Crystal record: HfTa4C5 (Immm)

The starting structure is that of TaC (Fm-3m), with 1/5 of the Ta replaced by Hf in one ordered arrangement.

VASP relaxed the cell in r2SCAN, with PBE PAW potentials (C, Hf_pv, Ta_pv), a 520 eV cutoff, Gaussian smearing of 0.1 eV. A copy was also relaxed with PBE (GPAW) and the machine-learned potential MACE-MPA-0.

Computing times, on virtual CPUs of a shared server
Method | k-points | One run
r2SCAN (VASP) | 10×10×10 | not given
r2SCAN (GPAW) | 10×10×10 | 21 min on 8 CPUs
PBE (GPAW) | 10×10×10 | 6.3 min on 8 CPUs
LAK (VASP) | 10×10×10 | not given
MACE-MPA-0 | n/a | under 1 s on 1 CPU
One run is the wall time to compute the 10-atom cell from scratch, at fixed geometry with those k-points, plus any analysis of its bands, orbitals and charges, which differs between methods.

The density of states is a broadened average over interpolated bands, and can be 20% or more from the value at the Fermi level itself. The formation energy's elemental references include diamond-cubic C. The k-mesh alone can make changes of about 3% in the density of states, so its trend here is hardly resolved.

The crystal is orthorhombic (Immm). Its primitive cell in JSON:
{"lattice_angstrom": [[0.0, -3.1778, 0.0], [0.0, 0.0, 4.5018], [-7.9447, -1.5889, 2.2509]], "species": ["C", "C", "C", "C", "C", "Hf", "Ta", "Ta", "Ta", "Ta"], "fractional": [[0.8001, 0.3001, 0.3997], [0.3975, 0.8975, 0.2049], [0.0, 0.5, 0.0], [0.6025, 0.1025, 0.7951], [0.1999, 0.6999, 0.6003], [0.0, 0.0, 0.0], [0.7983, 0.7983, 0.4034], [0.3985, 0.3985, 0.203], [0.6015, 0.6015, 0.797], [0.2017, 0.2017, 0.5966]]}

Method | Formation energy (eV/atom) | Volume per atom (Å³) | Bulk modulus (GPa) | Density of states at E_F (states/eV per atom)
r2SCAN | −0.832 | 11.37 | n/a | 0.25
PBE | −0.735 | 11.46 | n/a | 0.27
MACE-MPA-0 | −0.748 | 11.38 | 362 | n/a

It has no band gap in r2SCAN, and the states at the Fermi level are mainly Ta d.

A sample of this composition has been made, with a cell that fits Fm-3m (Deadmore, 1966).

At 0 K, MACE-MPA-0 finds no imaginary vibration in a supercell of 80 atoms.